Relaxed structures: Na3Ba3SbBi2

In Na3Ba3SbBi2, a fraction x of the Na atoms was replaced by Li. Every composition used one cell of 9 atoms with 3 of these sites, and the atoms and the lattice relaxed.

Na3Ba3SbBi2 (P-62m), relaxed in vdW-DF-cx (VASP):
{"group": "P-62m", "cell": {"a": 8.524, "c": 5.09}, "sites": [["Ba", "3g", 0, 0.5842, 0.5], ["Bi", "2c", "1/3", "2/3", 0], ["Na", "3f", 0, 0.2383, 0], ["Sb", "1b", 0, 0, 0.5]]}

Na3Ba3SbBi2 (P-62m), relaxed in BEEF-vdW (VASP):
{"group": "P-62m", "cell": {"a": 8.715, "c": 5.174}, "sites": [["Ba", "3g", 0, 0.5877, 0.5], ["Bi", "2c", "1/3", "2/3", 0], ["Na", "3f", 0, 0.2386, 0], ["Sb", "1b", 0, 0, 0.5]]}

Na3Ba3SbBi2 (P-62m), relaxed in r2SCAN (GPAW):
{"group": "P-62m", "cell": {"a": 8.647, "c": 5.129}, "sites": [["Ba", "3g", 0, 0.5863, 0.5], ["Bi", "2c", "1/3", "2/3", 0], ["Na", "3f", 0, 0.2377, 0], ["Sb", "1b", 0, 0, 0.5]]}

Na3Ba3SbBi2 (P-62m), relaxed in HSE06 (VASP):
{"group": "P-62m", "cell": {"a": 8.622, "c": 5.108}, "sites": [["Ba", "3g", 0, 0.5855, 0.5], ["Bi", "2c", "1/3", "2/3", 0], ["Na", "3f", 0, 0.237, 0], ["Sb", "1b", 0, 0, 0.5]]}

Na3Ba3SbBi2 (P-62m), relaxed in WC (SIESTA):
{"group": "P-62m", "cell": {"a": 8.549, "c": 5.073}, "sites": [["Ba", "3g", 0, 0.5856, 0.5], ["Bi", "2c", "1/3", "2/3", 0], ["Na", "3f", 0, 0.2374, 0], ["Sb", "1b", 0, 0, 0.5]]}

Na2LiBa3SbBi2 (Amm2), relaxed in vdW-DF-cx (VASP):
{"group": "Amm2", "cell": {"a": 5.062, "b": 14.78, "c": 8.263}, "sites": [["Ba", "2b", 0.5, 0, 0.575], ["Ba", "4e", 0.5, 0.2093, 0.2052], ["Bi", "4d", 0, 0.1621, 0.4913], ["Li", "2a", 0, 0, 0.2403], ["Na", "4d", 0, 0.1177, 0.8864], ["Sb", "2b", 0.5, 0, 0.0187]]}

Na2LiBa3SbBi2 (Amm2), relaxed in BEEF-vdW (VASP):
{"group": "Amm2", "cell": {"a": 5.134, "b": 15.074, "c": 8.466}, "sites": [["Ba", "2b", 0.5, 0, 0.5774], ["Ba", "4e", 0.5, 0.2075, 0.205], ["Bi", "4d", 0, 0.1622, 0.4923], ["Li", "2a", 0, 0, 0.2323], ["Na", "4d", 0, 0.119, 0.8893], ["Sb", "2b", 0.5, 0, 0.0172]]}

Na2LiBa3SbBi2 (Amm2), relaxed in r2SCAN (GPAW):
{"group": "Amm2", "cell": {"a": 5.099, "b": 14.981, "c": 8.437}, "sites": [["Ba", "2b", 0.5, 0, 0.5784], ["Ba", "4e", 0.5, 0.2075, 0.2052], ["Bi", "4d", 0, 0.163, 0.4934], ["Li", "2a", 0, 0, 0.2392], ["Na", "4d", 0, 0.1176, 0.8854], ["Sb", "2b", 0.5, 0, 0.0144]]}

Na2LiBa3SbBi2 (Amm2), relaxed in HSE06 (VASP):
{"group": "Amm2", "cell": {"a": 5.075, "b": 14.943, "c": 8.399}, "sites": [["Ba", "2b", 0.5, 0, 0.5767], ["Ba", "4e", 0.5, 0.208, 0.2052], ["Bi", "4d", 0, 0.1627, 0.4929], ["Li", "2a", 0, 0, 0.2385], ["Na", "4d", 0, 0.1173, 0.886], ["Sb", "2b", 0.5, 0, 0.0166]]}

Na2LiBa3SbBi2 (Amm2), relaxed in WC (SIESTA):
{"group": "Amm2", "cell": {"a": 5.045, "b": 14.823, "c": 8.316}, "sites": [["Ba", "2b", 0.5, 0, 0.5767], ["Ba", "4e", 0.5, 0.208, 0.205], ["Bi", "4d", 0, 0.1626, 0.4925], ["Li", "2a", 0, 0, 0.2396], ["Na", "4d", 0, 0.1172, 0.8859], ["Sb", "2b", 0.5, 0, 0.0167]]}

NaLi2Ba3SbBi2 (Amm2), relaxed in BEEF-vdW (VASP):
{"group": "Amm2", "cell": {"a": 5.104, "b": 14.43, "c": 8.6}, "sites": [["Ba", "2b", 0.5, 0, 0.5871], ["Ba", "4e", 0.5, 0.2088, 0.2125], ["Bi", "4d", 0, 0.1714, 0.5068], ["Li", "4d", 0, 0.1187, 0.8801], ["Na", "2a", 0, 0, 0.2283], ["Sb", "2b", 0.5, 0, 0.9858]]}

NaLi2Ba3SbBi2 (Amm2), relaxed in HSE06 (VASP):
{"group": "Amm2", "cell": {"a": 5.042, "b": 14.329, "c": 8.526}, "sites": [["Ba", "2b", 0.5, 0, 0.5853], ["Ba", "4e", 0.5, 0.2098, 0.2131], ["Bi", "4d", 0, 0.171, 0.5061], ["Li", "4d", 0, 0.1167, 0.8805], ["Na", "2a", 0, 0, 0.229], ["Sb", "2b", 0.5, 0, 0.9863]]}

NaLi2Ba3SbBi2 (Amm2), relaxed in WC (SIESTA):
{"group": "Amm2", "cell": {"a": 5.015, "b": 14.216, "c": 8.456}, "sites": [["Ba", "2b", 0.5, 0, 0.5856], ["Ba", "4e", 0.5, 0.2095, 0.2133], ["Bi", "4d", 0, 0.1709, 0.5068], ["Li", "4d", 0, 0.1165, 0.8794], ["Na", "2a", 0, 0, 0.2287], ["Sb", "2b", 0.5, 0, 0.9867]]}

Li3Ba3SbBi2 (P-62m), relaxed in vdW-DF-cx (VASP):
{"group": "P-62m", "cell": {"a": 8.184, "c": 4.997}, "sites": [["Ba", "3g", 0, 0.5778, 0.5], ["Bi", "2c", "1/3", "2/3", 0], ["Li", "3f", 0, 0.2315, 0], ["Sb", "1b", 0, 0, 0.5]]}

Li3Ba3SbBi2 (P-62m), relaxed in BEEF-vdW (VASP):
{"group": "P-62m", "cell": {"a": 8.366, "c": 5.054}, "sites": [["Ba", "3g", 0, 0.5811, 0.5], ["Bi", "2c", "1/3", "2/3", 0], ["Li", "3f", 0, 0.2294, 0], ["Sb", "1b", 0, 0, 0.5]]}

Li3Ba3SbBi2 (P-62m), relaxed in r2SCAN (GPAW):
{"group": "P-62m", "cell": {"a": 8.361, "c": 5.034}, "sites": [["Ba", "3g", 0, 0.5813, 0.5], ["Bi", "2c", "1/3", "2/3", 0], ["Li", "3f", 0, 0.2319, 0], ["Sb", "1b", 0, 0, 0.5]]}

Li3Ba3SbBi2 (P-62m), relaxed in HSE06 (VASP):
{"group": "P-62m", "cell": {"a": 8.304, "c": 5.006}, "sites": [["Ba", "3g", 0, 0.58, 0.5], ["Bi", "2c", "1/3", "2/3", 0], ["Li", "3f", 0, 0.231, 0], ["Sb", "1b", 0, 0, 0.5]]}

Li3Ba3SbBi2 (P-62m), relaxed in WC (SIESTA):
{"group": "P-62m", "cell": {"a": 8.241, "c": 4.981}, "sites": [["Ba", "3g", 0, 0.5807, 0.5], ["Bi", "2c", "1/3", "2/3", 0], ["Li", "3f", 0, 0.231, 0], ["Sb", "1b", 0, 0, 0.5]]}
